La4Pt3O8 (I4/mmm)

This crystal was built from La4Ni3O8 (I4/mmm) by replacing Ni by Pt.

The geometry is from r2SCAN (our DFT code, 500 eV cutoff) under symmetry constraints. Values from PBEsol (our DFT code) and the machine-learned potential MACE-MPA-0 follow a separate relaxation.

Computing times, on virtual CPUs of a shared AMD EPYC server
Method | k-points | One run
r2SCAN (our DFT code) | 8×8×8 | 2.2 min on 1 CPU
PBEsol (our DFT code) | 8×8×8 | 74 s on 1 CPU
MGGAC (VASP) | 8×8×8 | not given
r2SCAN (our DFT code, second run) | 8×8×8 | 83 s on 1 CPU
HSE06 (our DFT code) | 8×8×8 | 46 s on 16 CPUs
MACE-MPA-0 | n/a | under 1 s on 1 CPU
One run is the wall time to compute the 15-atom cell from scratch, at fixed geometry with those k-points, plus any analysis of its bands, orbitals and charges, which differs between methods.

A machine-learned potential finds that this structure, once disturbed, distorts and gains at least 24 meV per atom. The density of states is a broadened average over interpolated bands, and can be 20% or more from the value at the Fermi level itself.

Tetragonal, I4/mmm (No. 139), with a = 4.151 Å, c = 26.002 Å
O 4c (0, 1/2, 0), 4d (0, 1/2, 1/4), 8g (0, 1/2, 0.1271)
Pt 2a (0, 0, 0), 4e (0, 0, 0.1221)
La 4e (0, 0, 0.2962), 4e (0, 0, 0.4328)

Property | r2SCAN | PBEsol | MACE-MPA-0
Formation energy (eV/atom) | −2.384 | −2.215 | n/a
Volume per atom (Å³) | 14.94 | 14.53 | 15.24
Bulk modulus (GPa) | n/a | 147 | 123
Density of states within 0.4 eV of E_F (states/eV per atom) | 0.16 | 0.18 | n/a
Highest phonon at Γ (cm⁻¹) | 581 | 604 | 445

It has no band gap in r2SCAN. It has none in HSE06 either.

At 0 K, r2SCAN finds it unstable, with imaginary vibration at the zone centre (down to 32i cm⁻¹).